Relaxed structures: CaHf4S8

In CaHf4S8, one Hf atom in 8 (site 1 of 2) was replaced by Ti, Cr or Zr. All runs used one cell of 26 atoms, in which the atoms and the lattice relaxed.

CaHf4S8 (R-3m), relaxed in r2SCAN:
{"group": "R-3m", "cell": {"a": 7.224, "c": 19.966}, "sites": [["Ca", "3a", 0, 0, 0], ["Hf", "3b", 0, 0, 0.5], ["Hf", "9d", 0, 0.5, 0.5], ["S", "6c", 0, 0, 0.2395], ["S", "18h", 0.0029, 0.5015, 0.2415]]}

CaHf4S8 (R-3m), relaxed in r2SCAN+rVV10:
{"group": "R-3m", "cell": {"a": 7.198, "c": 19.645}, "sites": [["Ca", "3a", 0, 0, 0], ["Hf", "3b", 0, 0, 0.5], ["Hf", "9d", 0, 0.5, 0.5], ["S", "6c", 0, 0, 0.2411], ["S", "18h", 0.0041, 0.5021, 0.2428]]}

Ti substituting for Hf (site 1 of 2) in CaHf4S8 (R-3m), 1 in 8, relaxed in r2SCAN:
{"group": "R-3m", "cell": {"a": 7.195, "c": 39.796}, "sites": [["Ca", "6c", 0, 0, 0.2487], ["Hf", "3a", 0, 0, 0], ["Hf", "9d", 0, 0.5, 0.5], ["Hf", "9e", 0, 0.5, 0], ["S", "6c", 0, 0, 0.1299], ["S", "6c", 0, 0, 0.37], ["S", "18h", 0.0028, 0.5014, 0.629], ["S", "18h", 0.0081, 0.5041, 0.1299], ["Ti", "3b", 0, 0, 0.5]]}

Ti substituting for Hf (site 1 of 2) in CaHf4S8 (R-3m), 1 in 8, relaxed in PBEsol:
{"group": "R-3m", "cell": {"a": 7.083, "c": 39.441}, "sites": [["Ca", "6c", 0, 0, 0.2514], ["Hf", "3b", 0, 0, 0.5], ["Hf", "9d", 0, 0.5, 0.5], ["Hf", "9e", 0, 0.5, 0], ["S", "6c", 0, 0, 0.1293], ["S", "6c", 0, 0, 0.3708], ["S", "18h", 0.0041, 0.5021, 0.1283], ["S", "18h", 0.0116, 0.5058, 0.6293], ["Ti", "3a", 0, 0, 0]]}

Ti substituting for Hf (site 1 of 2) in CaHf4S8 (R-3m), 1 in 8, relaxed in r2SCAN+rVV10:
{"group": "R-3m", "cell": {"a": 7.168, "c": 39.148}, "sites": [["Ca", "6c", 0, 0, 0.2487], ["Hf", "3a", 0, 0, 0], ["Hf", "9d", 0, 0.5, 0.5], ["Hf", "9e", 0, 0.5, 0], ["S", "6c", 0, 0, 0.1291], ["S", "6c", 0, 0, 0.3708], ["S", "18h", 0.004, 0.502, 0.6283], ["S", "18h", 0.0098, 0.5049, 0.1293], ["Ti", "3b", 0, 0, 0.5]]}

Cr substituting for Hf (site 1 of 2) in CaHf4S8 (R-3m), 1 in 8, spin-polarized, relaxed in r2SCAN:
{"group": "R-3m", "cell": {"a": 7.245, "c": 39.892}, "sites": [["Ca", "6c", 0, 0, 0.2504], ["Cr", "3a", 0, 0, 0], ["Hf", "3b", 0, 0, 0.5], ["Hf", "9d", 0, 0.5, 0.5], ["Hf", "9e", 0, 0.5, 0], ["S", "6c", 0, 0, 0.1304], ["S", "6c", 0, 0, 0.3696], ["S", "18h", 0.0025, 0.5013, 0.1293], ["S", "18h", 0.0032, 0.5016, 0.6306]]}

Cr substituting for Hf (site 1 of 2) in CaHf4S8 (R-3m), 1 in 8, spin-polarized, relaxed in PBEsol:
{"group": "R-3m", "cell": {"a": 7.073, "c": 39.335}, "sites": [["Ca", "6c", 0, 0, 0.2511], ["Cr", "3a", 0, 0, 0], ["Hf", "3b", 0, 0, 0.5], ["Hf", "9d", 0, 0.5, 0.5], ["Hf", "9e", 0, 0.5, 0], ["S", "6c", 0, 0, 0.1291], ["S", "6c", 0, 0, 0.3709], ["S", "18h", 0.0044, 0.5022, 0.1281], ["S", "18h", 0.0163, 0.5082, 0.6299]]}

Cr substituting for Hf (site 1 of 2) in CaHf4S8 (R-3m), 1 in 8, spin-polarized, relaxed in r2SCAN+rVV10:
{"group": "R-3m", "cell": {"a": 7.209, "c": 39.235}, "sites": [["Ca", "6c", 0, 0, 0.2504], ["Cr", "3a", 0, 0, 0], ["Hf", "3b", 0, 0, 0.5], ["Hf", "9d", 0, 0.5, 0.5], ["Hf", "9e", 0, 0.5, 0], ["S", "6c", 0, 0, 0.1295], ["S", "6c", 0, 0, 0.3705], ["S", "18h", 0.0038, 0.5019, 0.1286], ["S", "18h", 0.0062, 0.5031, 0.63]]}

Zr substituting for Hf (site 1 of 2) in CaHf4S8 (R-3m), 1 in 8, relaxed in r2SCAN:
{"group": "R-3m", "cell": {"a": 7.238, "c": 40.046}, "sites": [["Ca", "6c", 0, 0, 0.25], ["Hf", "3a", 0, 0, 0], ["Hf", "9d", 0, 0.5, 0.5], ["Hf", "9e", 0, 0.5, 0], ["S", "6c", 0, 0, 0.1305], ["S", "6c", 0, 0, 0.3695], ["S", "18h", 0.0006, 0.5003, 0.8709], ["S", "18h", 0.0027, 0.5014, 0.6294], ["Zr", "3b", 0, 0, 0.5]]}

Zr substituting for Hf (site 1 of 2) in CaHf4S8 (R-3m), 1 in 8, relaxed in PBEsol:
{"group": "R-3m", "cell": {"a": 7.13, "c": 39.763}, "sites": [["Ca", "6c", 0, 0, 0.25], ["Hf", "3a", 0, 0, 0], ["Hf", "9d", 0, 0.5, 0.5], ["Hf", "9e", 0, 0.5, 0], ["S", "6c", 0, 0, 0.1298], ["S", "6c", 0, 0, 0.3702], ["S", "18h", 0.0013, 0.5006, 0.1286], ["S", "18h", 0.0041, 0.502, 0.6289], ["Zr", "3b", 0, 0, 0.5]]}

Zr substituting for Hf (site 1 of 2) in CaHf4S8 (R-3m), 1 in 8, relaxed in r2SCAN+rVV10:
{"group": "R-3m", "cell": {"a": 7.212, "c": 39.407}, "sites": [["Ca", "6c", 0, 0, 0.2499], ["Hf", "3b", 0, 0, 0.5], ["Hf", "9d", 0, 0.5, 0.5], ["Hf", "9e", 0, 0.5, 0], ["S", "6c", 0, 0, 0.1297], ["S", "6c", 0, 0, 0.3703], ["S", "18h", 0.0006, 0.5003, 0.6285], ["S", "18h", 0.0039, 0.502, 0.1288], ["Zr", "3a", 0, 0, 0]]}
